Relaxed structures: Ba2MgAu

In Ba2MgAu, one Mg atom in 7 was replaced by Zn or Pb. All runs used one cell of 28 atoms, in which the atoms and the lattice relaxed.

Ba2MgAu (R3m), relaxed in PBEsol (our DFT code):
{"group": "R3m", "cell": {"a": 4.74, "c": 24.74}, "sites": [["Au", "3a", 0, 0, 0.2446], ["Ba", "3a", 0, 0, 0.823], ["Ba", "3a", 0, 0, 0.9997], ["Mg", "3a", 0, 0, 0.5781]]}

Ba2MgAu (R3m), relaxed in GAM (VASP):
{"group": "R3m", "cell": {"a": 4.878, "c": 25.077}, "sites": [["Au", "3a", 0, 0, 0.7553], ["Ba", "3a", 0, 0, 0.1828], ["Ba", "3a", 0, 0, 0.9947], ["Mg", "3a", 0, 0, 0.4218]]}

Ba2MgAu (R3m), relaxed in r2SCAN+SOC (our DFT code):
{"group": "R3m", "cell": {"a": 4.773, "c": 25.934}, "sites": [["Au", "3a", 0, 0, 0.2445], ["Ba", "3a", 0, 0, 0.8245], ["Ba", "3a", 0, 0, 0.9983], ["Mg", "3a", 0, 0, 0.5781]]}

Ba2MgAu (R3m), relaxed in HISS (our DFT code):
{"group": "R3m", "cell": {"a": 4.833, "c": 25.963}, "sites": [["Au", "3a", 0, 0, 0.2445], ["Ba", "3a", 0, 0, 0.8241], ["Ba", "3a", 0, 0, 0.9987], ["Mg", "3a", 0, 0, 0.5782]]}

Ba2MgAu (R3m), relaxed in HSE06 (our DFT code):
{"group": "R3m", "cell": {"a": 4.823, "c": 25.894}, "sites": [["Au", "3a", 0, 0, 0.7556], ["Ba", "3a", 0, 0, 0.0013], ["Ba", "3a", 0, 0, 0.1759], ["Mg", "3a", 0, 0, 0.4218]]}

Zn substituting for Mg in Ba2MgAu (R3m), 1 in 7, relaxed in r2SCAN (our DFT code):
{"group": "R3", "cell": {"a": 12.63, "c": 25.755}, "sites": [["Au", "3a", 0, 0, 0.328], ["Au", "9b", 0.0463, 0.2343, 0.9936], ["Au", "9b", 0.1416, 0.7134, 0.3265], ["Ba", "3a", 0, 0, 0.5722], ["Ba", "3a", 0, 0, 0.7465], ["Ba", "9b", 0.05, 0.238, 0.2391], ["Ba", "9b", 0.0509, 0.2403, 0.4147], ["Ba", "9b", 0.149, 0.7112, 0.5744], ["Ba", "9b", 0.1501, 0.7134, 0.7457], ["Mg", "9b", 0.0471, 0.2386, 0.6592], ["Mg", "9b", 0.1444, 0.7166, 0.9939], ["Zn", "3a", 0, 0, 0.9934]]}

Zn substituting for Mg in Ba2MgAu (R3m), 1 in 7, relaxed in PBEsol (our DFT code):
{"group": "R3", "cell": {"a": 12.496, "c": 24.65}, "sites": [["Au", "3a", 0, 0, 0.9579], ["Au", "9b", 0.0471, 0.8085, 0.6259], ["Au", "9b", 0.1459, 0.4331, 0.9588], ["Ba", "3a", 0, 0, 0.5382], ["Ba", "3a", 0, 0, 0.7144], ["Ba", "9b", 0.0443, 0.8159, 0.3792], ["Ba", "9b", 0.0463, 0.8167, 0.2054], ["Ba", "9b", 0.1438, 0.4267, 0.5367], ["Ba", "9b", 0.1454, 0.4284, 0.7141], ["Mg", "9b", 0.0502, 0.8109, 0.9585], ["Mg", "9b", 0.1418, 0.4276, 0.293], ["Zn", "3a", 0, 0, 0.2923]]}

Zn substituting for Mg in Ba2MgAu (R3m), 1 in 7, relaxed in GAM (VASP):
{"group": "R3", "cell": {"a": 12.866, "c": 25.146}, "sites": [["Au", "3a", 0, 0, 0.1013], ["Au", "9b", 0.0466, 0.8085, 0.7688], ["Au", "9b", 0.148, 0.4345, 0.1018], ["Ba", "3a", 0, 0, 0.6759], ["Ba", "3a", 0, 0, 0.8624], ["Ba", "9b", 0.0469, 0.8087, 0.5281], ["Ba", "9b", 0.0484, 0.8089, 0.3419], ["Ba", "9b", 0.1425, 0.4283, 0.6737], ["Ba", "9b", 0.1433, 0.4289, 0.8627], ["Mg", "9b", 0.0489, 0.8114, 0.1017], ["Mg", "9b", 0.1401, 0.4276, 0.4358], ["Zn", "3a", 0, 0, 0.4348]]}

Zn substituting for Mg in Ba2MgAu (R3m), 1 in 7, relaxed in r2SCAN+SOC (our DFT code):
{"group": "R3", "cell": {"a": 12.588, "c": 25.815}, "sites": [["Au", "3a", 0, 0, 0.3281], ["Au", "9b", 0.0463, 0.2342, 0.9936], ["Au", "9b", 0.1415, 0.7135, 0.3266], ["Ba", "3a", 0, 0, 0.5727], ["Ba", "3a", 0, 0, 0.7461], ["Ba", "9b", 0.0501, 0.2382, 0.2397], ["Ba", "9b", 0.0508, 0.2403, 0.4142], ["Ba", "9b", 0.149, 0.7114, 0.5749], ["Ba", "9b", 0.15, 0.7133, 0.7452], ["Mg", "9b", 0.0471, 0.2386, 0.6593], ["Mg", "9b", 0.1444, 0.7166, 0.9939], ["Zn", "3a", 0, 0, 0.9934]]}

Zn substituting for Mg in Ba2MgAu (R3m), 1 in 7, relaxed in HISS (our DFT code):
{"group": "R3", "cell": {"a": 12.748, "c": 25.849}, "sites": [["Au", "3a", 0, 0, 0.3277], ["Au", "9b", 0.0465, 0.2342, 0.9937], ["Au", "9b", 0.1414, 0.7131, 0.3267], ["Ba", "3a", 0, 0, 0.5726], ["Ba", "3a", 0, 0, 0.7466], ["Ba", "9b", 0.0495, 0.2379, 0.2391], ["Ba", "9b", 0.0502, 0.2394, 0.4144], ["Ba", "9b", 0.1486, 0.7118, 0.5745], ["Ba", "9b", 0.1493, 0.7136, 0.7458], ["Mg", "9b", 0.0467, 0.2386, 0.6595], ["Mg", "9b", 0.1442, 0.7164, 0.9937], ["Zn", "3a", 0, 0, 0.9934]]}

Zn substituting for Mg in Ba2MgAu (R3m), 1 in 7, relaxed in HSE06 (our DFT code):
{"group": "R3", "cell": {"a": 12.726, "c": 25.777}, "sites": [["Au", "3a", 0, 0, 0.3277], ["Au", "9b", 0.0466, 0.2349, 0.9937], ["Au", "9b", 0.1416, 0.7132, 0.3267], ["Ba", "3a", 0, 0, 0.5725], ["Ba", "3a", 0, 0, 0.7467], ["Ba", "9b", 0.0494, 0.2378, 0.2392], ["Ba", "9b", 0.0501, 0.2395, 0.4144], ["Ba", "9b", 0.1486, 0.7119, 0.5745], ["Ba", "9b", 0.1493, 0.7136, 0.7458], ["Mg", "9b", 0.0468, 0.2385, 0.6594], ["Mg", "9b", 0.1441, 0.7162, 0.9937], ["Zn", "3a", 0, 0, 0.9934]]}

Pb substituting for Mg in Ba2MgAu (R3m), 1 in 7, relaxed in r2SCAN (our DFT code):
{"group": "R3", "cell": {"a": 12.821, "c": 25.686}, "sites": [["Au", "3a", 0, 0, 0.0995], ["Au", "9b", 0.0429, 0.8063, 0.7689], ["Au", "9b", 0.1283, 0.4117, 0.1016], ["Ba", "3a", 0, 0, 0.6827], ["Ba", "3a", 0, 0, 0.8563], ["Ba", "9b", 0.0466, 0.8133, 0.5212], ["Ba", "9b", 0.0497, 0.8186, 0.3502], ["Ba", "9b", 0.1416, 0.4263, 0.682], ["Ba", "9b", 0.1446, 0.4298, 0.8534], ["Mg", "9b", 0.0471, 0.8095, 0.1003], ["Mg", "9b", 0.143, 0.4323, 0.4363], ["Pb", "3a", 0, 0, 0.4376]]}

Pb substituting for Mg in Ba2MgAu (R3m), 1 in 7, relaxed in PBEsol (our DFT code):
{"group": "R3", "cell": {"a": 12.676, "c": 24.548}, "sites": [["Au", "3a", 0, 0, 0.9002], ["Au", "9b", 0.0503, 0.2526, 0.5651], ["Au", "9b", 0.1408, 0.7103, 0.8982], ["Ba", "3a", 0, 0, 0.1432], ["Ba", "3a", 0, 0, 0.3192], ["Ba", "9b", 0.0467, 0.2364, 0.812], ["Ba", "9b", 0.0468, 0.2389, 0.986], ["Ba", "9b", 0.1448, 0.7149, 0.1437], ["Ba", "9b", 0.1507, 0.716, 0.3177], ["Mg", "9b", 0.0443, 0.235, 0.231], ["Mg", "9b", 0.1418, 0.7126, 0.5661], ["Pb", "3a", 0, 0, 0.5606]]}

Pb substituting for Mg in Ba2MgAu (R3m), 1 in 7, relaxed in GAM (VASP):
{"group": "R3", "cell": {"a": 13.07, "c": 24.816}, "sites": [["Au", "3a", 0, 0, 0.3275], ["Au", "9b", 0.0501, 0.2507, 0.9933], ["Au", "9b", 0.1423, 0.7132, 0.3285], ["Ba", "3a", 0, 0, 0.5676], ["Ba", "3a", 0, 0, 0.7563], ["Ba", "9b", 0.0462, 0.2368, 0.4212], ["Ba", "9b", 0.0468, 0.2382, 0.2343], ["Ba", "9b", 0.1321, 0.7171, 0.5659], ["Ba", "9b", 0.1436, 0.7141, 0.7513], ["Mg", "9b", 0.0446, 0.235, 0.6611], ["Mg", "9b", 0.1441, 0.713, 0.9942], ["Pb", "3a", 0, 0, 0.9823]]}

Pb substituting for Mg in Ba2MgAu (R3m), 1 in 7, relaxed in r2SCAN+SOC (our DFT code):
{"group": "R3", "cell": {"a": 12.779, "c": 25.723}, "sites": [["Au", "3a", 0, 0, 0.0996], ["Au", "9b", 0.0432, 0.8066, 0.769], ["Au", "9b", 0.1282, 0.4114, 0.1015], ["Ba", "3a", 0, 0, 0.6832], ["Ba", "3a", 0, 0, 0.8559], ["Ba", "9b", 0.0466, 0.8136, 0.5206], ["Ba", "9b", 0.0496, 0.8179, 0.3505], ["Ba", "9b", 0.1417, 0.4266, 0.6825], ["Ba", "9b", 0.1445, 0.4299, 0.8531], ["Mg", "9b", 0.0467, 0.8094, 0.1005], ["Mg", "9b", 0.1431, 0.4324, 0.4362], ["Pb", "3a", 0, 0, 0.437]]}

Pb substituting for Mg in Ba2MgAu (R3m), 1 in 7, relaxed in HISS (our DFT code):
{"group": "R3", "cell": {"a": 12.922, "c": 25.778}, "sites": [["Au", "3a", 0, 0, 0.1], ["Au", "9b", 0.0429, 0.8063, 0.7688], ["Au", "9b", 0.1309, 0.4148, 0.1015], ["Ba", "3a", 0, 0, 0.683], ["Ba", "3a", 0, 0, 0.8557], ["Ba", "9b", 0.047, 0.815, 0.5209], ["Ba", "9b", 0.0491, 0.8186, 0.3503], ["Ba", "9b", 0.142, 0.4267, 0.6825], ["Ba", "9b", 0.1443, 0.4296, 0.8532], ["Mg", "9b", 0.0477, 0.8094, 0.1007], ["Mg", "9b", 0.1421, 0.4311, 0.4361], ["Pb", "3a", 0, 0, 0.4373]]}

Pb substituting for Mg in Ba2MgAu (R3m), 1 in 7, relaxed in HSE06 (our DFT code):
{"group": "R3", "cell": {"a": 12.901, "c": 25.707}, "sites": [["Au", "3a", 0, 0, 0.3286], ["Au", "9b", 0.0497, 0.253, 0.9937], ["Au", "9b", 0.1398, 0.7097, 0.3265], ["Ba", "3a", 0, 0, 0.5728], ["Ba", "3a", 0, 0, 0.7458], ["Ba", "9b", 0.0478, 0.2371, 0.242], ["Ba", "9b", 0.0482, 0.2398, 0.4128], ["Ba", "9b", 0.1479, 0.7139, 0.5742], ["Ba", "9b", 0.1516, 0.7159, 0.745], ["Mg", "9b", 0.0443, 0.2352, 0.6592], ["Mg", "9b", 0.1425, 0.7139, 0.9945], ["Pb", "3a", 0, 0, 0.9912]]}
